Relaxed structures: Ag3TiF7

In Ag3TiF7, every Ti atom was replaced by Ge, Zr, Sn or Hf. Each began in the structure of Ag3TiF7, and the atoms and the lattice relaxed within its symmetry.

Ag3TiF7 (R3m), relaxed in revTPSS (VASP):
{"group": "R3m", "cell": {"a": 7.21, "c": 9.756}, "sites": [["Ag", "9b", 0.0617, 0.5308, 0.667], ["F", "3a", 0, 0, 0.4236], ["F", "9b", 0.0948, 0.5474, 0.4249], ["F", "9b", 0.1817, 0.3633, 0.2419], ["Ti", "3a", 0, 0, 0.6216]]}

Ag3TiF7 (R3m), relaxed in LDA (SIESTA):
{"group": "R3m", "cell": {"a": 7.043, "c": 9.499}, "sites": [["Ag", "9b", 0.0594, 0.5297, 0.6669], ["F", "3a", 0, 0, 0.4213], ["F", "9b", 0.0944, 0.5472, 0.4262], ["F", "9b", 0.1809, 0.3618, 0.2417], ["Ti", "3a", 0, 0, 0.6209]]}

Ag3ZrF7 (R3m), relaxed in PBEsol (GPAW):
{"group": "R3m", "cell": {"a": 7.347, "c": 9.745}, "sites": [["Ag", "9b", 0.066, 0.533, 0.6679], ["F", "3a", 0, 0, 0.4138], ["F", "9b", 0.0888, 0.5444, 0.4305], ["F", "9b", 0.177, 0.3539, 0.2393], ["Zr", "3a", 0, 0, 0.6197]]}

Ag3SnF7 (R3m), relaxed in PBEsol (GPAW):
{"group": "R3m", "cell": {"a": 7.253, "c": 9.912}, "sites": [["Ag", "9b", 0.0601, 0.5301, 0.6678], ["F", "3a", 0, 0, 0.419], ["F", "9b", 0.0864, 0.5432, 0.4265], ["F", "9b", 0.1759, 0.3518, 0.2404], ["Sn", "3a", 0, 0, 0.6234]]}

Ag3HfF7 (R3m), relaxed in PBEsol (GPAW):
{"group": "R3m", "cell": {"a": 7.336, "c": 9.776}, "sites": [["Ag", "9b", 0.0648, 0.5324, 0.6678], ["F", "3a", 0, 0, 0.4142], ["F", "9b", 0.0886, 0.5443, 0.43], ["F", "9b", 0.1768, 0.3536, 0.2395], ["Hf", "3a", 0, 0, 0.6206]]}

Ag3HfF7 (R3m), relaxed in revTPSS (VASP):
{"group": "R3m", "cell": {"a": 7.345, "c": 9.914}, "sites": [["Ag", "9b", 0.0632, 0.5316, 0.6674], ["F", "3a", 0, 0, 0.4174], ["F", "9b", 0.0884, 0.5442, 0.4282], ["F", "9b", 0.1772, 0.3543, 0.2405], ["Hf", "3a", 0, 0, 0.621]]}

Ag3HfF7 (R3m), relaxed in LDA (SIESTA):
{"group": "R3m", "cell": {"a": 7.166, "c": 9.664}, "sites": [["Ag", "9b", 0.0614, 0.5307, 0.6674], ["F", "3a", 0, 0, 0.4141], ["F", "9b", 0.0874, 0.5437, 0.43], ["F", "9b", 0.1752, 0.3503, 0.24], ["Hf", "3a", 0, 0, 0.6204]]}

Ag3GeF7 (R3m), held on the lattice of Ag3TiF7, relaxed in r2SCAN (VASP):
{"group": "R3m", "cell": {"a": 7.196, "c": 9.718}, "sites": [["Ag", "9b", 0.0502, 0.5251, 0.6674], ["F", "3a", 0, 0, 0.4234], ["F", "9b", 0.1001, 0.5501, 0.4221], ["F", "9b", 0.1885, 0.377, 0.2426], ["Ge", "3a", 0, 0, 0.6271]]}

Ag3GeF7 (R3m), held on the lattice of Ag3TiF7, relaxed in PBEsol (GPAW):
{"group": "R3m", "cell": {"a": 7.179, "c": 9.619}, "sites": [["Ag", "9b", 0.0591, 0.5296, 0.6681], ["F", "3a", 0, 0, 0.4235], ["F", "9b", 0.0992, 0.5496, 0.4226], ["F", "9b", 0.1858, 0.3715, 0.2422], ["Ge", "3a", 0, 0, 0.6245]]}
